Hexagonal Ta2IrAl3 from first principles

This crystal was derived from Ta2NiAl3 (P63/mmc) by replacing Ni by Ir.

How was it computed?
Our DFT code relaxed the cell in r2SCAN, with our DFT code's soft PAW datasets, plane waves to 500 eV, Gaussian smearing of 0.1 eV. A copy was also relaxed with the hybrid HSE06 (our DFT code) and PBEsol (our DFT code).

Computing times, on virtual CPUs of a shared AMD EPYC server
Method | k-points | One run
r2SCAN (our DFT code) | 7×7×4 | 31 s on 1 CPU
PBEsol (our DFT code) | 7×7×4 | 21 s on 1 CPU
mBEEF (VASP) | 7×7×4 | not given
r2SCAN+rVV10 (our DFT code) | 7×7×4 | 21 s on 1 CPU
HSE06 (our DFT code) | 7×7×4 | 41 s on 6 CPUs
HSEsol+SOC (our DFT code) | 7×7×4 | 2.9 min on 16 CPUs
One run is the wall time to compute the 12-atom cell from scratch, at fixed geometry with those k-points, plus any analysis of its bands, orbitals and charges, which differs between methods.

The resistivity is only the part that phonons cause in a perfect, ordered crystal, by the Boltzmann equation with harmonic phonons and no thermal expansion. In tests, half of 74 compounds measured 1.1 to 2 times r2SCAN's value, or 1.2 to 2.1 times PBEsol's, in part from their defects. A quarter measured more, carbides often several times as much, and a few about a third less than was computed. Spin-orbit coupling is left out, and can matter with Ir or Ta: in tests with Ta, W, Re, Ir and Pt, leaving it out put the resistivity 4 to 36% low. The mean over directions is the inverse of the mean conductivity, and is near a polycrystal's value. HSE06 tends to make a metal's bands too wide and its moments too large, so a GGA is often nearer to measurement.

Where are the atoms?
The crystal is hexagonal, P63/mmc (No. 194), with a = 5.130 Å, c = 8.028 Å. Its sites are Al 6h (0.3394, 0.1697, 1/4); Ir 2a (0, 0, 0); Ta 4f (1/3, 2/3, 0.071).

What does the calculation predict?
Method | Formation energy (eV/atom) | Volume per atom (Å³) | Resistivity from phonons at 300 K (mean over directions), in μΩ cm | Bulk modulus (GPa)
r2SCAN | −0.652 | 15.25 | 45.3 | n/a
HSE06 | −0.687 | 15.20 | n/a | 203
PBEsol | −0.563 | 15.12 | 48.9 | 199

It has no band gap in r2SCAN, and the states at the Fermi level are mainly Ta d and Ir d. It has none in HSE06 or HSEsol+SOC either.

What is known of its stability?
At 0 K, r2SCAN finds no imaginary vibration in a supercell of 96 atoms.